Trigonal CaY2GeO6 from first principles

CaY2GeO6 was derived from MgY2GeO6 (R-3) by replacing Mg by Ca.

How was it computed?
HSE06: hybrid DFT (our DFT code), gave the structure
r2SCAN: meta-GGA DFT (our DFT code), relaxed for itself
PBEsol+SOC: plane-wave DFT (VASP), at the HSE06 geometry
PET-OMat-S: machine-learned potential, relaxed for itself

Computing times, on virtual CPUs of a shared Intel Xeon server
Method | k-points | One run
HSE06 (our DFT code) | 6×6×6 | 2.2 min on 4 CPUs
r2SCAN (our DFT code) | 6×6×6 | 87 s on 1 CPU
PBEsol+SOC (VASP) | 6×6×6 | not given
r2SCAN+rVV10 (our DFT code) | 6×6×6 | 56 s on 1 CPU
MS1 (VASP) | 6×6×6 | not given
RS-DDH (our DFT code) | 4×4×4 | 1.8 min on 1 CPU
G0W0@r2SCAN (VASP) | 4×4×4 | not given
PET-OMat-S | n/a | under 1 s on 1 CPU
One run is the wall time to compute the 10-atom cell from scratch, at fixed geometry with those k-points, plus any analysis of its bands, orbitals and charges, which differs between methods. One run of RS-DDH (our DFT code) leaves out the run for its permittivity.

Where are the atoms?
The crystal is trigonal, R-3 (No. 148, hexagonal axes), with a = 5.684 Å, c = 13.492 Å. Its sites are O 18f (0.0532, 0.4099, 0.2511); Ca 3a (0, 0, 0); Ge 3b (0, 0, 1/2); Y 6c (0, 0, 0.2782). Ca has 6 O at 2.30 Å; Y has 6 O at 2.22 to 2.40 Å; Ge has 6 O at 1.91 Å.

What is known of its stability?
At 0 K, HSE06 finds no imaginary vibration at the zone centre.

What does the calculation predict?
Property | Method and value
Band gap (eV) | HSE06 gives 6.11, r2SCAN gives 5.09, PBEsol+SOC gives 4.36
Formation energy (eV/atom) | HSE06 gives −2.944, r2SCAN gives −3.102
Volume per atom (Å³) | HSE06 gives 12.58, r2SCAN gives 12.55, PET-OMat-S gives 13.02
Bulk modulus (GPa) | PET-OMat-S gives 112
Harmonic-mean electron mass (m_e) | r2SCAN gives 0.547
Harmonic-mean hole mass (m_e) | r2SCAN gives 1.64
Shear modulus (GPa) | PET-OMat-S gives 65
Debye temperature from elasticity (K) | PET-OMat-S gives 510
Highest TO phonon at Γ (cm⁻¹) | HSE06 gives 689, r2SCAN gives 685, PET-OMat-S gives 634

In HSE06 the gap is indirect.